Relaxed structures: Ge2SbAuTe5

Biaxial strain was applied to Ge2SbAuTe5 in the (0001) plane. Positive strain is tensile. Indices refer to the conventional cell of the ordered crystal (P3m1). The atoms and the rest of the lattice relaxed, so that the only stress is the imposed one.

Ge2SbAuTe5 (P3m1), relaxed in rev-vdW-DF2 (Quantum ESPRESSO):
{"group": "P3m1", "cell": {"a": 4.246, "c": 15.886}, "sites": [["Au", "1a", 0, 0, 0.6766], ["Ge", "1b", "1/3", "2/3", 0.8841], ["Ge", "1c", "2/3", "1/3", 0.0997], ["Sb", "1a", 0, 0, 0.3345], ["Te", "1a", 0, 0, 0.9896], ["Te", "1b", "1/3", "2/3", 0.2025], ["Te", "1b", "1/3", "2/3", 0.5876], ["Te", "1c", "2/3", "1/3", 0.4457], ["Te", "1c", "2/3", "1/3", 0.7797]]}

Ge2SbAuTe5 (P3m1), -2% biaxial strain in the (0001) plane, relaxed in rev-vdW-DF2 (Quantum ESPRESSO):
{"group": "P3m1", "cell": {"a": 4.16, "c": 16.357}, "sites": [["Au", "1a", 0, 0, 0.6779], ["Ge", "1b", "1/3", "2/3", 0.8856], ["Ge", "1c", "2/3", "1/3", 0.0994], ["Sb", "1a", 0, 0, 0.3334], ["Te", "1a", 0, 0, 0.9897], ["Te", "1b", "1/3", "2/3", 0.2013], ["Te", "1b", "1/3", "2/3", 0.5881], ["Te", "1c", "2/3", "1/3", 0.4445], ["Te", "1c", "2/3", "1/3", 0.7802]]}

Ge2SbAuTe5 (P3m1), -1% biaxial strain in the (0001) plane, relaxed in rev-vdW-DF2 (Quantum ESPRESSO):
{"group": "P3m1", "cell": {"a": 4.203, "c": 16.111}, "sites": [["Au", "1a", 0, 0, 0.6773], ["Ge", "1b", "1/3", "2/3", 0.8849], ["Ge", "1c", "2/3", "1/3", 0.0994], ["Sb", "1a", 0, 0, 0.3338], ["Te", "1a", 0, 0, 0.9897], ["Te", "1b", "1/3", "2/3", 0.2018], ["Te", "1b", "1/3", "2/3", 0.5878], ["Te", "1c", "2/3", "1/3", 0.4451], ["Te", "1c", "2/3", "1/3", 0.7801]]}

Ge2SbAuTe5 (P3m1), +1% biaxial strain in the (0001) plane, relaxed in rev-vdW-DF2 (Quantum ESPRESSO):
{"group": "P3m1", "cell": {"a": 4.288, "c": 15.699}, "sites": [["Au", "1a", 0, 0, 0.676], ["Ge", "1b", "1/3", "2/3", 0.8835], ["Ge", "1c", "2/3", "1/3", 0.0998], ["Sb", "1a", 0, 0, 0.3349], ["Te", "1a", 0, 0, 0.9897], ["Te", "1b", "1/3", "2/3", 0.2031], ["Te", "1b", "1/3", "2/3", 0.5876], ["Te", "1c", "2/3", "1/3", 0.446], ["Te", "1c", "2/3", "1/3", 0.7794]]}

Ge2SbAuTe5 (P3m1), +2% biaxial strain in the (0001) plane, relaxed in rev-vdW-DF2 (Quantum ESPRESSO):
{"group": "P3m1", "cell": {"a": 4.33, "c": 15.507}, "sites": [["Au", "1a", 0, 0, 0.6754], ["Ge", "1b", "1/3", "2/3", 0.8833], ["Ge", "1c", "2/3", "1/3", 0.1002], ["Sb", "1a", 0, 0, 0.3352], ["Te", "1a", 0, 0, 0.9898], ["Te", "1b", "1/3", "2/3", 0.2034], ["Te", "1b", "1/3", "2/3", 0.5876], ["Te", "1c", "2/3", "1/3", 0.4459], ["Te", "1c", "2/3", "1/3", 0.7791]]}

Ge2SbAuTe5 (P3m1), +2% biaxial strain in the (0001) plane, other dimensions held, relaxed in rev-vdW-DF2 (Quantum ESPRESSO):
{"group": "P3m1", "cell": {"a": 4.33, "c": 15.891}, "sites": [["Au", "1a", 0, 0, 0.6755], ["Ge", "1b", "1/3", "2/3", 0.8832], ["Ge", "1c", "2/3", "1/3", 0.1001], ["Sb", "1a", 0, 0, 0.3351], ["Te", "1a", 0, 0, 0.9897], ["Te", "1b", "1/3", "2/3", 0.203], ["Te", "1b", "1/3", "2/3", 0.5894], ["Te", "1c", "2/3", "1/3", 0.4447], ["Te", "1c", "2/3", "1/3", 0.7793]]}
